Relaxed structures: Mg2Sc

Films of Mg2Sc with (10-10) faces were cut to different thicknesses. Each has the bulk's composition, and bare surfaces. The in-plane lattice was held at the bulk's, and all atoms relaxed.

The (10-10) surface of Mg2Sc (P63/mmc), 5.5 Å film, relaxed in r2SCAN (VASP):
12
Lattice="3.2384 0 0 0 15.6424 0 0 0 16.6963" pbc="T T F"
Mg 1.619 1.256 6.597
Mg 1.619 6.565 6.597
Sc 1.619 11.732 6.567
Mg 0 9.145 7.4
Mg 0 14.318 7.4
Sc 0 3.911 7.53
Sc 0 11.732 9.166
Mg 0 1.324 9.296
Mg 0 6.497 9.296
Sc 1.619 3.911 10.129
Mg 1.619 9.077 10.099
Mg 1.619 14.387 10.099

The (10-10) surface of Mg2Sc (P63/mmc), 5.5 Å film, relaxed in PBEsol (VASP):
12
Lattice="3.2003 0 0 0 15.6447 0 0 0 16.6963" pbc="T T F"
Sc 1.6 11.734 6.523
Mg 1.6 1.301 6.606
Mg 1.6 6.521 6.606
Mg 0 9.14 7.36
Mg 0 14.327 7.36
Sc 0 3.911 7.624
Sc 0 11.734 9.072
Mg 0 1.318 9.336
Mg 0 6.505 9.336
Mg 1.6 9.123 10.09
Mg 1.6 14.344 10.09
Sc 1.6 3.911 10.173

The (10-10) surface of Mg2Sc (P63/mmc), 8.3 Å film, relaxed in r2SCAN (VASP):
18
Lattice="3.2384 0 0 0 15.6424 0 0 0 19.4686" pbc="T T F"
Mg 1.619 1.268 6.574
Mg 1.619 6.553 6.574
Sc 1.619 11.732 6.586
Sc 0 3.911 7.395
Mg 0 9.142 7.421
Mg 0 14.322 7.421
Sc 0 11.732 9.244
Mg 0 1.298 9.296
Mg 0 6.523 9.296
Sc 1.619 3.911 10.224
Mg 1.619 9.119 10.173
Mg 1.619 14.345 10.173
Mg 1.619 1.321 12.047
Mg 1.619 6.501 12.047
Sc 1.619 11.732 12.074
Sc 0 3.911 12.883
Mg 0 9.089 12.894
Mg 0 14.374 12.894

The (10-10) surface of Mg2Sc (P63/mmc), 8.3 Å film, relaxed in PBEsol (VASP):
18
Lattice="3.2003 0 0 0 15.6447 0 0 0 19.4686" pbc="T T F"
Mg 1.6 1.323 6.594
Mg 1.6 6.499 6.594
Sc 1.6 11.734 6.61
Mg 0 9.122 7.391
Mg 0 14.345 7.391
Sc 0 3.911 7.558
Sc 0 11.734 9.192
Mg 0 1.3 9.332
Mg 0 6.523 9.332
Mg 1.6 9.122 10.137
Mg 1.6 14.345 10.137
Sc 1.6 3.911 10.277
Sc 1.6 11.734 11.911
Mg 1.6 1.3 12.077
Mg 1.6 6.523 12.077
Sc 0 3.911 12.858
Mg 0 9.145 12.874
Mg 0 14.322 12.874

The (10-10) surface of Mg2Sc (P63/mmc), 11.1 Å film, relaxed in r2SCAN (VASP):
24
Lattice="3.2384 0 0 0 15.6424 0 0 0 22.2408" pbc="T T F"
Mg 1.619 1.272 6.604
Mg 1.619 6.549 6.604
Sc 1.619 11.732 6.551
Sc 0 3.911 7.398
Mg 0 9.143 7.403
Mg 0 14.321 7.403
Sc 0 11.732 9.211
Mg 0 1.313 9.328
Mg 0 6.508 9.328
Sc 1.619 3.911 10.204
Mg 1.619 9.11 10.166
Mg 1.619 14.353 10.166
Sc 1.619 11.732 12.037
Mg 1.619 1.289 12.075
Mg 1.619 6.532 12.075
Mg 0 9.134 12.913
Mg 0 14.329 12.913
Sc 0 3.911 13.03
Mg 0 1.322 14.837
Mg 0 6.499 14.837
Sc 0 11.732 14.843
Mg 1.619 9.094 15.637
Mg 1.619 14.37 15.637
Sc 1.619 3.911 15.69

The (10-10) surface of Mg2Sc (P63/mmc), 11.1 Å film, relaxed in PBEsol (VASP):
24
Lattice="3.2003 0 0 0 15.6447 0 0 0 22.2408" pbc="T T F"
Mg 1.6 1.32 6.592
Mg 1.6 6.502 6.592
Sc 1.6 11.734 6.631
Mg 0 9.126 7.403
Mg 0 14.341 7.403
Sc 0 3.911 7.532
Sc 0 11.734 9.225
Mg 0 1.322 9.344
Mg 0 6.5 9.344
Mg 1.6 9.112 10.158
Mg 1.6 14.355 10.158
Sc 1.6 3.911 10.266
Sc 1.6 11.734 11.974
Mg 1.6 1.289 12.083
Mg 1.6 6.533 12.083
Mg 0 9.144 12.896
Mg 0 14.323 12.896
Sc 0 3.911 13.016
Sc 0 11.734 14.709
Mg 0 1.303 14.838
Mg 0 6.519 14.838
Sc 1.6 3.911 15.61
Mg 1.6 9.142 15.649
Mg 1.6 14.325 15.649
